Relaxed structures: CaV2O6

The amount of Cr in CaV2O6 was varied, by putting it in place of one V atom in cells of 54, 27 and 18 atoms. In each cell the atoms and the lattice relaxed.

Cr substituting for V in CaV2O6 (C2/m), 8.33% Cr, spin-polarized, relaxed in r2SCAN:
54
Lattice="-3.3711 5.4646 -6.9205 -3.3711 -5.4646 -6.9205 -10.1501 0 -0.0627" pbc="T T T"
Ca -16.877 0 -13.884
O -10.613 0 -13.004
O -8.13 0 -11.972
V -9.704 0 -11.596
O -10.002 -1.826 -11.141
O -15.114 0 -11.125
O -10.002 1.826 -11.141
O -10.258 0 -9.698
O -5.172 -1.842 -9.629
O -5.172 1.842 -9.629
Cr -5.507 0 -9.263
V -5.488 -3.649 -9.174
V -10.546 -1.826 -9.236
V -10.546 1.826 -9.236
V -5.488 3.649 -9.174
O -7.063 0 -8.931
O -7.066 -3.638 -8.8
O -12.116 -1.838 -8.845
O -12.116 1.838 -8.845
O -7.066 3.638 -8.8
O -4.522 0 -7.889
O -4.588 -3.671 -7.759
O -9.628 -1.818 -7.83
O -9.628 1.818 -7.83
O -4.588 3.671 -7.759
Ca -3.401 -1.815 -6.96
Ca -8.44 0 -6.957
Ca -3.401 1.815 -6.96
Ca -8.45 -3.645 -6.937
Ca -8.45 3.645 -6.937
O -12.331 -3.634 -6.084
O -7.232 -1.813 -6.097
O -12.347 0 -6.099
O -7.232 1.813 -6.097
O -12.331 3.634 -6.084
O -9.844 -3.661 -5.072
O -4.754 -1.809 -5.059
O -9.846 0 -5.118
O -4.754 1.809 -5.059
O -9.844 3.661 -5.072
V -11.417 -3.619 -4.679
V -6.329 -1.818 -4.68
V -11.417 0 -4.706
V -6.329 1.818 -4.68
V -11.417 3.619 -4.679
O -11.691 -1.815 -4.226
O -6.638 0 -4.216
O -11.691 1.815 -4.226
O -6.878 -1.819 -2.774
O -6.878 1.819 -2.774
O -1.828 0 -2.739
V -7.183 0 -2.308
O -8.757 0 -1.923
O -6.279 0 -0.897

Cr substituting for V in CaV2O6 (C2/m), 8.33% Cr, spin-polarized, relaxed in PBEsol:
54
Lattice="-3.5776 5.4362 -7.0451 -3.5776 -5.4362 -7.0451 -10.4488 0 -0.2213" pbc="T T T"
Ca -17.591 0 -14.287
O -11.253 0 -13.244
O -8.704 0 -12.363
V -10.257 0 -11.893
O -15.766 0 -11.47
O -10.523 -1.816 -11.412
O -10.523 1.816 -11.412
O -10.667 0 -9.96
O -5.421 -1.831 -9.814
O -5.421 1.831 -9.814
V -10.913 -1.816 -9.471
V -10.913 1.816 -9.471
Cr -5.72 0 -9.416
V -5.699 -3.63 -9.329
V -5.699 3.63 -9.329
O -12.455 -1.827 -8.968
O -7.256 0 -8.991
O -12.455 1.827 -8.968
O -7.253 -3.619 -8.851
O -7.253 3.619 -8.851
O -9.896 -1.809 -8.133
O -4.645 0 -8.114
O -9.896 1.809 -8.133
O -4.705 -3.649 -7.975
O -4.705 3.649 -7.975
Ca -8.803 0 -7.163
Ca -8.805 -3.626 -7.144
Ca -3.602 -1.806 -7.08
Ca -3.602 1.806 -7.08
Ca -8.805 3.626 -7.144
O -12.919 -3.618 -6.271
O -12.944 0 -6.284
O -12.919 3.618 -6.271
O -7.681 -1.801 -6.205
O -7.681 1.801 -6.205
O -10.374 0 -5.48
O -10.362 -3.638 -5.43
O -10.362 3.638 -5.43
O -5.134 -1.799 -5.342
O -5.134 1.799 -5.342
V -11.915 0 -4.958
V -11.908 -3.6 -4.932
V -6.681 -1.808 -4.854
V -6.681 1.808 -4.854
V -11.908 3.6 -4.932
O -12.152 -1.805 -4.454
O -12.152 1.805 -4.454
O -6.951 0 -4.362
O -7.076 -1.81 -2.912
O -7.076 1.81 -2.912
O -1.866 0 -2.794
V -7.344 0 -2.418
O -8.891 0 -1.927
O -6.342 0 -1.071

Cr substituting for V in CaV2O6 (C2/m), 8.33% Cr, spin-polarized, relaxed in HSE06:
54
Lattice="-3.7382 5.4604 -7.092 -3.7382 -5.4604 -7.092 -10.6938 0 -0.3378" pbc="T T T"
Ca -18.152 0 -14.491
O -11.759 0 -13.297
O -9.184 0 -12.573
V -10.689 0 -12.024
O -16.284 0 -11.66
O -10.918 -1.824 -11.535
O -10.918 1.824 -11.535
O -10.996 0 -10.089
O -5.619 -1.841 -9.887
O -5.619 1.841 -9.887
V -11.207 -1.824 -9.592
V -11.207 1.824 -9.592
Cr -5.9 0 -9.482
V -5.87 -3.645 -9.399
V -5.87 3.645 -9.399
O -12.702 -1.832 -9.015
O -7.39 0 -8.984
O -12.702 1.832 -9.015
O -7.373 -3.63 -8.836
O -7.373 3.63 -8.836
O -10.121 -1.817 -8.332
O -10.121 1.817 -8.332
O -4.764 0 -8.242
O -4.799 -3.673 -8.126
O -4.799 3.673 -8.126
Ca -9.1 0 -7.254
Ca -9.087 -3.641 -7.25
Ca -9.087 3.641 -7.25
Ca -3.769 -1.807 -7.141
Ca -3.769 1.807 -7.141
O -13.405 0 -6.359
O -13.38 -3.629 -6.341
O -13.38 3.629 -6.341
O -8.026 -1.807 -6.21
O -8.026 1.807 -6.21
O -10.802 -3.649 -5.652
O -10.819 0 -5.691
O -10.802 3.649 -5.652
O -5.453 -1.812 -5.506
O -5.453 1.812 -5.506
V -12.301 -3.616 -5.079
V -12.315 0 -5.105
V -12.301 3.616 -5.079
V -6.951 -1.817 -4.938
V -6.951 1.817 -4.938
O -12.514 -1.813 -4.594
O -12.514 1.813 -4.594
O -7.178 0 -4.437
O -7.246 -1.818 -2.995
O -7.246 1.818 -2.995
O -1.929 0 -2.826
V -7.474 0 -2.494
O -8.974 0 -1.925
O -6.4 0 -1.226

Cr substituting for V in CaV2O6 (C2/m), 16.7% Cr, spin-polarized, relaxed in r2SCAN:
27
Lattice="1.7065 0 -6.8539 5.0891 -5.4775 0.0307 -5.0891 -5.4775 -0.0307" pbc="T T T"
Ca -3.364 -5.477 -6.869
O 2.908 -9.13 -5.977
O 2.888 -5.477 -5.984
O 2.908 -1.825 -5.977
O 0.303 -7.274 -4.99
O 5.39 -5.477 -4.987
O 0.303 -3.681 -4.99
V -1.269 -7.323 -4.6
V 3.817 -5.477 -4.591
V -1.269 -3.632 -4.6
O 3.54 -7.301 -4.124
O -1.604 -5.477 -4.129
O 3.54 -3.653 -4.124
O -1.792 -7.321 -2.693
O 3.26 -5.477 -2.696
O -1.792 -3.634 -2.693
Cr -2.136 -5.477 -2.327
V 2.98 -7.302 -2.216
V 2.98 -3.653 -2.216
O -3.69 -5.477 -1.994
O 1.405 -7.326 -1.838
O 1.405 -3.629 -1.838
O -1.15 -5.477 -0.956
O -1.199 -9.161 -0.838
O -1.199 -1.794 -0.838
Ca -0.034 -7.295 -0.025
Ca -0.034 -3.66 -0.025

Cr substituting for V in CaV2O6 (C2/m), 16.7% Cr, spin-polarized, relaxed in PBEsol:
27
Lattice="1.6203 0 -6.9027 5.3136 -5.447 0.1508 -5.3136 -5.447 -0.1508" pbc="T T T"
Ca -3.684 -5.447 -7.032
O 2.69 -9.084 -5.88
O 2.668 -5.447 -5.888
O 2.69 -1.81 -5.88
O -0.036 -7.239 -5.28
O -0.036 -3.655 -5.28
O 5.268 -5.447 -5.156
V -1.563 -7.283 -4.729
V -1.563 -3.611 -4.729
V 3.741 -5.447 -4.599
O -1.825 -5.447 -4.211
O 3.522 -7.26 -4.096
O 3.522 -3.634 -4.096
O -1.869 -7.279 -2.777
O -1.869 -3.615 -2.777
O 3.408 -5.447 -2.653
Cr -2.154 -5.447 -2.365
V 3.192 -7.261 -2.136
V 3.192 -3.633 -2.136
O -3.675 -5.447 -1.89
O 1.665 -7.28 -1.585
O 1.665 -3.614 -1.585
O -1.03 -5.447 -1.107
O -1.059 -9.106 -0.986
O -1.059 -1.788 -0.986
Ca -0.026 -7.254 -0.025
Ca -0.026 -3.64 -0.025

Cr substituting for V in CaV2O6 (C2/m), 16.7% Cr, spin-polarized, relaxed in HSE06:
27
Lattice="1.6251 0 -6.8872 5.3456 -5.4727 0.1551 -5.3456 -5.4727 -0.1551" pbc="T T T"
Ca -3.718 -5.473 -7.003
O 2.696 -9.123 -5.832
O 2.677 -5.473 -5.846
O 2.696 -1.823 -5.832
O -0.079 -7.282 -5.273
O -0.079 -3.664 -5.273
O 5.257 -5.473 -5.129
V -1.582 -7.318 -4.713
V -1.582 -3.627 -4.713
V 3.748 -5.473 -4.578
O -1.835 -5.473 -4.206
O 3.539 -7.294 -4.081
O 3.539 -3.651 -4.081
O -1.871 -7.315 -2.773
O -1.871 -3.63 -2.773
O 3.413 -5.473 -2.65
Cr -2.161 -5.473 -2.37
V 3.218 -7.296 -2.138
V 3.218 -3.649 -2.138
O -3.654 -5.473 -1.883
O 1.714 -7.32 -1.582
O 1.714 -3.626 -1.582
O -1.035 -5.473 -1.122
O -1.057 -9.158 -1.02
O -1.057 -1.788 -1.02
Ca -0.034 -7.283 -0.039
Ca -0.034 -3.662 -0.039

Cr substituting for V in CaV2O6 (C2/m), 25% Cr, spin-polarized, relaxed in r2SCAN:
18
Lattice="-5.099 1.8256 -0.0296 0.0051 7.3177 -0.0013 1.7067 -3.6565 -6.8171" pbc="T T T"
O -2.197 0.003 -5.979
O -2.197 3.654 -5.978
O 0.295 -0.002 -4.975
O 0.299 3.658 -4.966
V -1.279 0.017 -4.579
V -1.273 3.639 -4.577
O -1.563 1.828 -4.13
O -1.583 5.487 -4.11
O -1.817 0.016 -2.676
O -1.775 3.641 -2.673
Cr -2.122 5.485 -2.31
V -2.116 1.83 -2.217
O -3.675 5.464 -1.972
O -3.698 1.858 -1.864
O -1.122 5.488 -0.949
O -1.228 1.83 -0.794
Ca -0.022 3.667 -0.022
Ca -0.016 7.309 -0.014

Cr substituting for V in CaV2O6 (C2/m), 25% Cr, spin-polarized, relaxed in PBEsol:
18
Lattice="-5.222 1.8174 -0.0939 0.003 7.2784 -0.0004 1.6628 -3.6382 -6.8557" pbc="T T T"
O -2.432 -0.005 -6.004
O -2.442 3.643 -6.003
O 0.118 0.005 -5.138
O 0.112 3.633 -5.135
V -1.435 0.017 -4.656
V -1.439 3.62 -4.655
O -1.701 1.818 -4.188
O -1.703 5.459 -4.158
O -1.841 0.014 -2.722
O -1.834 3.624 -2.729
Cr -2.131 5.456 -2.332
V -2.122 1.819 -2.241
O -3.668 5.448 -1.914
O -3.684 1.832 -1.793
O -1.059 5.449 -1.029
O -1.148 1.83 -0.873
Ca -0.013 3.648 -0.011
Ca -0.024 7.27 -0.02

Cr substituting for V in CaV2O6 (C2/m), 25% Cr, spin-polarized, relaxed in HSE06:
18
Lattice="-5.3386 1.8271 -0.1399 0.0017 7.3134 0.0001 1.6408 -3.6564 -6.8503" pbc="T T T"
O -2.621 0.002 -5.958
O -2.628 3.654 -5.956
O -0.054 0.003 -5.225
O -0.056 3.653 -5.226
V -1.564 0.017 -4.68
V -1.563 3.638 -4.679
O -1.792 1.828 -4.203
O -1.802 5.484 -4.18
O -1.87 3.639 -2.75
O -1.883 0.016 -2.747
V -2.128 1.828 -2.261
Cr -2.152 5.482 -2.348
O -3.646 5.474 -1.866
O -3.642 1.84 -1.733
O -1.024 5.48 -1.102
O -1.082 1.833 -0.969
Ca -0.034 3.673 -0.013
Ca -0.024 7.297 -0.024
